Relaxed structures: MoSn3S4Se4

In MoSn3S4Se4, every Sn atom was replaced by Ti, V or Ge. Each began in the structure of MoSn3S4Se4, and the atoms and the lattice relaxed within its symmetry.

MoSn3S4Se4 (P3m1), unstable to distortion according to a learned potential, relaxed in r2SCAN+rVV10 (VASP):
{"group": "P3m1", "cell": {"a": 3.657, "c": 24.355}, "sites": [["Mo", "1a", 0, 0, 0.5654], ["S", "1b", "1/3", "2/3", 0.258], ["S", "1b", "1/3", "2/3", 0.5104], ["S", "1b", "1/3", "2/3", 0.738], ["S", "1c", "2/3", "1/3", 0.6202], ["Se", "1a", 0, 0, 0.3854], ["Se", "1a", 0, 0, 0.8654], ["Se", "1b", "1/3", "2/3", 0.9963], ["Se", "1c", "2/3", "1/3", 0.1304], ["Sn", "1a", 0, 0, 0.0635], ["Sn", "1c", "2/3", "1/3", 0.3186], ["Sn", "1c", "2/3", "1/3", 0.7985]]}

MoTi3S4Se4 (P3m1), unstable to distortion according to a learned potential, relaxed in r2SCAN+rVV10 (VASP):
{"group": "P3m1", "cell": {"a": 3.427, "c": 24.312}, "sites": [["Mo", "1a", 0, 0, 0.5637], ["S", "1b", "1/3", "2/3", 0.2574], ["S", "1b", "1/3", "2/3", 0.5041], ["S", "1b", "1/3", "2/3", 0.7458], ["S", "1c", "2/3", "1/3", 0.6233], ["Se", "1a", 0, 0, 0.3797], ["Se", "1a", 0, 0, 0.868], ["Se", "1b", "1/3", "2/3", 0.9994], ["Se", "1c", "2/3", "1/3", 0.1289], ["Ti", "1a", 0, 0, 0.0643], ["Ti", "1c", "2/3", "1/3", 0.3135], ["Ti", "1c", "2/3", "1/3", 0.8019]]}

MoV3S4Se4 (P3m1), spin-polarized, unstable to distortion according to a learned potential, relaxed in r2SCAN+rVV10 (VASP) (doubtful):
{"group": "P3m1", "cell": {"a": 3.318, "c": 24.317}, "sites": [["Mo", "1a", 0, 0, 0.5641], ["S", "1b", "1/3", "2/3", 0.2562], ["S", "1b", "1/3", "2/3", 0.5024], ["S", "1b", "1/3", "2/3", 0.7464], ["S", "1c", "2/3", "1/3", 0.6257], ["Se", "1a", 0, 0, 0.3781], ["Se", "1a", 0, 0, 0.8683], ["Se", "1b", "1/3", "2/3", 0.0002], ["Se", "1c", "2/3", "1/3", 0.1295], ["V", "1a", 0, 0, 0.0649], ["V", "1c", "2/3", "1/3", 0.312], ["V", "1c", "2/3", "1/3", 0.8021]]}

MoGe3S4Se4 (P3m1), unstable to distortion according to a learned potential, relaxed in r2SCAN+rVV10 (VASP):
{"group": "P3m1", "cell": {"a": 3.47, "c": 24.062}, "sites": [["Ge", "1a", 0, 0, 0.0637], ["Ge", "1c", "2/3", "1/3", 0.3152], ["Ge", "1c", "2/3", "1/3", 0.8021], ["Mo", "1a", 0, 0, 0.5652], ["S", "1b", "1/3", "2/3", 0.2581], ["S", "1b", "1/3", "2/3", 0.5056], ["S", "1b", "1/3", "2/3", 0.7451], ["S", "1c", "2/3", "1/3", 0.6245], ["Se", "1a", 0, 0, 0.3782], ["Se", "1a", 0, 0, 0.8651], ["Se", "1b", "1/3", "2/3", 0.0001], ["Se", "1c", "2/3", "1/3", 0.1271]]}

MoTi3S4Se4 (P3m1), held on the lattice of MoSn3S4Se4, relaxed in rev-vdW-DF2 (VASP):
{"group": "P3m1", "cell": {"a": 3.671, "c": 24.059}, "sites": [["Mo", "1a", 0, 0, 0.5646], ["S", "1b", "1/3", "2/3", 0.2611], ["S", "1b", "1/3", "2/3", 0.5088], ["S", "1b", "1/3", "2/3", 0.7491], ["S", "1c", "2/3", "1/3", 0.6204], ["Se", "1a", 0, 0, 0.3774], ["Se", "1a", 0, 0, 0.8653], ["Se", "1b", "1/3", "2/3", 0.0011], ["Se", "1c", "2/3", "1/3", 0.1254], ["Ti", "1a", 0, 0, 0.0633], ["Ti", "1c", "2/3", "1/3", 0.3129], ["Ti", "1c", "2/3", "1/3", 0.8007]]}

MoTi3S4Se4 (P3m1), held on the lattice of MoSn3S4Se4, relaxed in r2SCAN+rVV10 (VASP):
{"group": "P3m1", "cell": {"a": 3.656, "c": 24.361}, "sites": [["Mo", "1a", 0, 0, 0.5644], ["S", "1b", "1/3", "2/3", 0.2622], ["S", "1b", "1/3", "2/3", 0.5092], ["S", "1b", "1/3", "2/3", 0.749], ["S", "1c", "2/3", "1/3", 0.6194], ["Se", "1a", 0, 0, 0.3768], ["Se", "1a", 0, 0, 0.8634], ["Se", "1b", "1/3", "2/3", 0.0028], ["Se", "1c", "2/3", "1/3", 0.1246], ["Ti", "1a", 0, 0, 0.0638], ["Ti", "1c", "2/3", "1/3", 0.3139], ["Ti", "1c", "2/3", "1/3", 0.8005]]}
